Crystal record: Hf3Zr3FeSe2 (P-62m)

This crystal was derived from Hf6FeSe2 (P-62m) by making a 1 + 1 superlattice of Hf and Zr (0001) planes (on the ordered crystal's own axes).

How was it computed?
Structure relaxed by r2SCAN in our DFT code. Relaxed separately: the hybrid HSE06 (our DFT code), PBEsol (VASP) and the machine-learned potential MACE-MPA-0.

Computing times, on virtual CPUs of a shared AMD EPYC server
Method | k-points | One run
r2SCAN (our DFT code) | 9×5×5 | 65 s on 1 CPU
r2SCAN (VASP) | 9×5×5 | not given
PBEsol (VASP) | 9×5×5 | not given
r2SCAN+rVV10 (our DFT code) | 9×5×5 | 50 s on 1 CPU
SCAN+rVV10 (VASP) | 9×5×5 | not given
HSE06 (our DFT code) | 9×5×5 | 64 s on 8 CPUs
HSE12 (our DFT code) | 9×5×5 | 65 s on 8 CPUs
MACE-MPA-0 | n/a | under 1 s on 1 CPU
PBEsol+DMFT (w2dynamics) | 10×6×6 | not given
One run is the wall time to compute the 9-atom cell from scratch, at fixed geometry with those k-points, plus any analysis of its bands, orbitals and charges, which differs between methods. DMFT's k-points and times are for primitive cells, which can have fewer atoms, and one run covers its bands and all the iterations of its loop.

The properties listed below are for a state with no moment on Fe. HSE06 tends to make a metal's bands too wide and its moments too large, so a GGA is often nearer to measurement. The density of states is a broadened average over interpolated bands, and can be 20% or more from the value at the Fermi level itself.

What does the calculation predict?
Method | Formation energy (eV/atom) | Volume per atom (Å³) | Bulk modulus (GPa) | Density of states within 0.4 eV of E_F (states/eV per atom)
r2SCAN | −0.681 | 19.00 | n/a | 0.71
HSE06 | −0.584 | 18.88 | n/a | 0.43
PBEsol | −0.753 | 18.44 | n/a | 0.76
MACE-MPA-0 | −0.668 | 19.30 | 140 | n/a

It has no band gap in r2SCAN, and the states at the Fermi level are mainly Zr d, Hf d and Fe d. It has none in HSE06 or HSE12 either. Dynamical mean-field theory (PBEsol+DMFT in w2dynamics; U = 6.6 eV and J = 0.82 eV on Fe d; a static U of 3 eV on Se p) describes the paramagnet at 600 K. Such results depend on U and J, and some true Mott insulators stay metals. The paramagnet is a Fermi liquid. It has a mass enhancement of 1.1 and no large unscreened d moment.

What is known of its stability?
At 0 K, MACE-MPA-0 finds no imaginary vibration in a supercell of 18 atoms.

Where are the atoms?
data_Hf3Zr3FeSe2
_symmetry_space_group_name_H-M 'P-62m'
_symmetry_Int_Tables_number 189
_cell_length_a 7.512
_cell_length_b 7.512
_cell_length_c 3.5
_cell_angle_alpha 90
_cell_angle_beta 90
_cell_angle_gamma 120
loop_
_atom_site_label
_atom_site_fract_x
_atom_site_fract_y
_atom_site_fract_z
Fe1 0 0 0
Se1 0.3333 0.6667 0.5
Zr1 0 0.587 0
Hf1 0 0.2428 0.5